Relaxed structures: Y3Sc2SiTe5

Biaxial strain was applied to Y3Sc2SiTe5 in the (010) plane. Positive strain is tensile. Indices refer to the conventional cell of the ordered crystal (C2/m). The atoms and the rest of the lattice relaxed, so that the only stress is the imposed one.

Y3Sc2SiTe5 (C2/m), relaxed in r2SCAN+D3(BJ):
{"group": "C2/m", "cell": {"a": 13.455, "b": 5.963, "c": 8.435, "beta": 108.76}, "sites": [["Sc", "4i", 0.1487, 0.5, 0.8413], ["Si", "2b", 0, 0.5, 0], ["Te", "2d", 0, 0.5, 0.5], ["Te", "4i", 0.1701, 0, 0.8382], ["Te", "4i", 0.1801, 0, 0.3286], ["Y", "2a", 0, 0, 0], ["Y", "4i", 0.1566, 0.5, 0.3186]]}

Y3Sc2SiTe5 (C2/m), relaxed in HSE06:
{"group": "C2/m", "cell": {"a": 13.491, "b": 5.976, "c": 8.46, "beta": 108.77}, "sites": [["Sc", "4i", 0.1481, 0.5, 0.8413], ["Si", "2b", 0, 0.5, 0], ["Te", "2d", 0, 0.5, 0.5], ["Te", "4i", 0.1713, 0, 0.8402], ["Te", "4i", 0.182, 0, 0.327], ["Y", "2a", 0, 0, 0], ["Y", "4i", 0.1564, 0.5, 0.3184]]}

Y3Sc2SiTe5 (C2/m), -1.6% biaxial strain in the (010) plane, relaxed in r2SCAN:
{"group": "C2/m", "cell": {"a": 13.321, "b": 6.026, "c": 8.354, "beta": 108.75}, "sites": [["Sc", "4i", 0.1502, 0.5, 0.8416], ["Si", "2b", 0, 0.5, 0], ["Te", "2d", 0, 0.5, 0.5], ["Te", "4i", 0.1687, 0, 0.8354], ["Te", "4i", 0.1784, 0, 0.3299], ["Y", "2a", 0, 0, 0], ["Y", "4i", 0.1572, 0.5, 0.3187]]}

Y3Sc2SiTe5 (C2/m), -1.6% biaxial strain in the (010) plane, relaxed in PBEsol:
{"group": "C2/m", "cell": {"a": 13.125, "b": 5.934, "c": 8.229, "beta": 108.83}, "sites": [["Sc", "4i", 0.1524, 0.5, 0.8421], ["Si", "2b", 0, 0.5, 0], ["Te", "2d", 0, 0.5, 0.5], ["Te", "4i", 0.1663, 0, 0.8308], ["Te", "4i", 0.1766, 0, 0.3317], ["Y", "2a", 0, 0, 0], ["Y", "4i", 0.1579, 0.5, 0.3194]]}

Y3Sc2SiTe5 (C2/m), -1.6% biaxial strain in the (010) plane, relaxed in r2SCAN+D3(BJ):
{"group": "C2/m", "cell": {"a": 13.239, "b": 5.988, "c": 8.301, "beta": 108.77}, "sites": [["Sc", "4i", 0.151, 0.5, 0.8419], ["Si", "2b", 0, 0.5, 0], ["Te", "2d", 0, 0.5, 0.5], ["Te", "4i", 0.1676, 0, 0.8332], ["Te", "4i", 0.1775, 0, 0.3309], ["Y", "2a", 0, 0, 0], ["Y", "4i", 0.1574, 0.5, 0.3189]]}

Y3Sc2SiTe5 (C2/m), -1.6% biaxial strain in the (010) plane, relaxed in HSE06:
{"group": "C2/m", "cell": {"a": 13.275, "b": 6.004, "c": 8.324, "beta": 108.77}, "sites": [["Sc", "4i", 0.1504, 0.5, 0.842], ["Si", "2b", 0, 0.5, 0], ["Te", "2d", 0, 0.5, 0.5], ["Te", "4i", 0.1686, 0, 0.8348], ["Te", "4i", 0.1791, 0, 0.3295], ["Y", "2a", 0, 0, 0], ["Y", "4i", 0.1572, 0.5, 0.3188]]}

Y3Sc2SiTe5 (C2/m), -0.8% biaxial strain in the (010) plane, relaxed in r2SCAN:
{"group": "C2/m", "cell": {"a": 13.43, "b": 6.012, "c": 8.422, "beta": 108.75}, "sites": [["Sc", "4i", 0.1491, 0.5, 0.8413], ["Si", "2b", 0, 0.5, 0], ["Te", "2d", 0, 0.5, 0.5], ["Te", "4i", 0.1699, 0, 0.8379], ["Te", "4i", 0.1797, 0, 0.3288], ["Y", "2a", 0, 0, 0], ["Y", "4i", 0.1569, 0.5, 0.3185]]}

Y3Sc2SiTe5 (C2/m), -0.8% biaxial strain in the (010) plane, relaxed in PBEsol:
{"group": "C2/m", "cell": {"a": 13.232, "b": 5.923, "c": 8.296, "beta": 108.83}, "sites": [["Sc", "4i", 0.151, 0.5, 0.8416], ["Si", "2b", 0, 0.5, 0], ["Te", "2d", 0, 0.5, 0.5], ["Te", "4i", 0.1678, 0, 0.8337], ["Te", "4i", 0.1782, 0, 0.3302], ["Y", "2a", 0, 0, 0], ["Y", "4i", 0.1576, 0.5, 0.3192]]}

Y3Sc2SiTe5 (C2/m), -0.8% biaxial strain in the (010) plane, relaxed in r2SCAN+D3(BJ):
{"group": "C2/m", "cell": {"a": 13.346, "b": 5.976, "c": 8.368, "beta": 108.77}, "sites": [["Sc", "4i", 0.1499, 0.5, 0.8416], ["Si", "2b", 0, 0.5, 0], ["Te", "2d", 0, 0.5, 0.5], ["Te", "4i", 0.1689, 0, 0.8358], ["Te", "4i", 0.1788, 0, 0.3297], ["Y", "2a", 0, 0, 0], ["Y", "4i", 0.157, 0.5, 0.3188]]}

Y3Sc2SiTe5 (C2/m), -0.8% biaxial strain in the (010) plane, relaxed in HSE06:
{"group": "C2/m", "cell": {"a": 13.383, "b": 5.99, "c": 8.392, "beta": 108.77}, "sites": [["Sc", "4i", 0.1492, 0.5, 0.8417], ["Si", "2b", 0, 0.5, 0], ["Te", "2d", 0, 0.5, 0.5], ["Te", "4i", 0.17, 0, 0.8376], ["Te", "4i", 0.1805, 0, 0.3283], ["Y", "2a", 0, 0, 0], ["Y", "4i", 0.1568, 0.5, 0.3186]]}

Y3Sc2SiTe5 (C2/m), +0.8% biaxial strain in the (010) plane, relaxed in r2SCAN:
{"group": "C2/m", "cell": {"a": 13.646, "b": 5.983, "c": 8.558, "beta": 108.75}, "sites": [["Sc", "4i", 0.147, 0.5, 0.8409], ["Si", "2b", 0, 0.5, 0], ["Te", "2d", 0, 0.5, 0.5], ["Te", "4i", 0.1723, 0, 0.8426], ["Te", "4i", 0.1823, 0, 0.3266], ["Y", "2a", 0, 0, 0], ["Y", "4i", 0.1559, 0.5, 0.3181]]}

Y3Sc2SiTe5 (C2/m), +0.8% biaxial strain in the (010) plane, relaxed in PBEsol:
{"group": "C2/m", "cell": {"a": 13.445, "b": 5.9, "c": 8.43, "beta": 108.83}, "sites": [["Sc", "4i", 0.1484, 0.5, 0.8408], ["Si", "2b", 0, 0.5, 0], ["Te", "2d", 0, 0.5, 0.5], ["Te", "4i", 0.1706, 0, 0.8393], ["Te", "4i", 0.1814, 0, 0.3274], ["Y", "2a", 0, 0, 0], ["Y", "4i", 0.1568, 0.5, 0.3189]]}

Y3Sc2SiTe5 (C2/m), +0.8% biaxial strain in the (010) plane, relaxed in r2SCAN+D3(BJ):
{"group": "C2/m", "cell": {"a": 13.562, "b": 5.95, "c": 8.503, "beta": 108.77}, "sites": [["Sc", "4i", 0.1477, 0.5, 0.8411], ["Si", "2b", 0, 0.5, 0], ["Te", "2d", 0, 0.5, 0.5], ["Te", "4i", 0.1713, 0, 0.8406], ["Te", "4i", 0.1814, 0, 0.3275], ["Y", "2a", 0, 0, 0], ["Y", "4i", 0.1562, 0.5, 0.3184]]}

Y3Sc2SiTe5 (C2/m), +0.8% biaxial strain in the (010) plane, relaxed in HSE06:
{"group": "C2/m", "cell": {"a": 13.599, "b": 5.961, "c": 8.527, "beta": 108.77}, "sites": [["Sc", "4i", 0.147, 0.5, 0.8411], ["Si", "2b", 0, 0.5, 0], ["Te", "2d", 0, 0.5, 0.5], ["Te", "4i", 0.1726, 0, 0.8428], ["Te", "4i", 0.1835, 0, 0.3258], ["Y", "2a", 0, 0, 0], ["Y", "4i", 0.1559, 0.5, 0.3181]]}

Y3Sc2SiTe5 (C2/m), +1.6% biaxial strain in the (010) plane, relaxed in r2SCAN:
{"group": "C2/m", "cell": {"a": 13.754, "b": 5.968, "c": 8.626, "beta": 108.75}, "sites": [["Sc", "4i", 0.1461, 0.5, 0.8408], ["Si", "2b", 0, 0.5, 0], ["Te", "2d", 0, 0.5, 0.5], ["Te", "4i", 0.1734, 0, 0.8448], ["Te", "4i", 0.1836, 0, 0.3256], ["Y", "2a", 0, 0, 0], ["Y", "4i", 0.1553, 0.5, 0.3178]]}

Y3Sc2SiTe5 (C2/m), +1.6% biaxial strain in the (010) plane, relaxed in PBEsol:
{"group": "C2/m", "cell": {"a": 13.552, "b": 5.887, "c": 8.497, "beta": 108.83}, "sites": [["Sc", "4i", 0.1471, 0.5, 0.8406], ["Si", "2b", 0, 0.5, 0], ["Te", "2d", 0, 0.5, 0.5], ["Te", "4i", 0.172, 0, 0.842], ["Te", "4i", 0.183, 0, 0.326], ["Y", "2a", 0, 0, 0], ["Y", "4i", 0.1563, 0.5, 0.3187]]}

Y3Sc2SiTe5 (C2/m), +1.6% biaxial strain in the (010) plane, relaxed in r2SCAN+D3(BJ):
{"group": "C2/m", "cell": {"a": 13.669, "b": 5.936, "c": 8.571, "beta": 108.77}, "sites": [["Sc", "4i", 0.1467, 0.5, 0.8409], ["Si", "2b", 0, 0.5, 0], ["Te", "2d", 0, 0.5, 0.5], ["Te", "4i", 0.1725, 0, 0.8428], ["Te", "4i", 0.1828, 0, 0.3264], ["Y", "2a", 0, 0, 0], ["Y", "4i", 0.1556, 0.5, 0.3182]]}

Y3Sc2SiTe5 (C2/m), +1.6% biaxial strain in the (010) plane, relaxed in HSE06:
{"group": "C2/m", "cell": {"a": 13.707, "b": 5.946, "c": 8.595, "beta": 108.77}, "sites": [["Sc", "4i", 0.146, 0.5, 0.8409], ["Si", "2b", 0, 0.5, 0], ["Te", "2d", 0, 0.5, 0.5], ["Te", "4i", 0.1739, 0, 0.8452], ["Te", "4i", 0.1849, 0, 0.3246], ["Y", "2a", 0, 0, 0], ["Y", "4i", 0.1553, 0.5, 0.3178]]}

Y3Sc2SiTe5 (C2/m), +1.6% biaxial strain in the (010) plane, other dimensions held, relaxed in r2SCAN:
{"group": "C2/m", "cell": {"a": 13.754, "b": 5.998, "c": 8.626, "beta": 108.75}, "sites": [["Sc", "4i", 0.1462, 0.5, 0.8408], ["Si", "2b", 0, 0.5, 0], ["Te", "2d", 0, 0.5, 0.5], ["Te", "4i", 0.1734, 0, 0.8449], ["Te", "4i", 0.1835, 0, 0.3256], ["Y", "2a", 0, 0, 0], ["Y", "4i", 0.1555, 0.5, 0.3177]]}

Y3Sc2SiTe5 (C2/m), +1.6% biaxial strain in the (010) plane, other dimensions held, relaxed in PBEsol:
{"group": "C2/m", "cell": {"a": 13.552, "b": 5.912, "c": 8.497, "beta": 108.83}, "sites": [["Sc", "4i", 0.1472, 0.5, 0.8405], ["Si", "2b", 0, 0.5, 0], ["Te", "2d", 0, 0.5, 0.5], ["Te", "4i", 0.172, 0, 0.8421], ["Te", "4i", 0.1828, 0, 0.3261], ["Y", "2a", 0, 0, 0], ["Y", "4i", 0.1564, 0.5, 0.3187]]}

Y3Sc2SiTe5 (C2/m), +1.6% biaxial strain in the (010) plane, other dimensions held, relaxed in r2SCAN+D3(BJ):
{"group": "C2/m", "cell": {"a": 13.669, "b": 5.963, "c": 8.571, "beta": 108.77}, "sites": [["Sc", "4i", 0.1467, 0.5, 0.841], ["Si", "2b", 0, 0.5, 0], ["Te", "2d", 0, 0.5, 0.5], ["Te", "4i", 0.1725, 0, 0.8429], ["Te", "4i", 0.1826, 0, 0.3264], ["Y", "2a", 0, 0, 0], ["Y", "4i", 0.1558, 0.5, 0.3181]]}

Y3Sc2SiTe5 (C2/m), +1.6% biaxial strain in the (010) plane, other dimensions held, relaxed in HSE06:
{"group": "C2/m", "cell": {"a": 13.707, "b": 5.976, "c": 8.595, "beta": 108.77}, "sites": [["Sc", "4i", 0.1461, 0.5, 0.841], ["Si", "2b", 0, 0.5, 0], ["Te", "2d", 0, 0.5, 0.5], ["Te", "4i", 0.1739, 0, 0.8452], ["Te", "4i", 0.1848, 0, 0.3247], ["Y", "2a", 0, 0, 0], ["Y", "4i", 0.1554, 0.5, 0.3178]]}
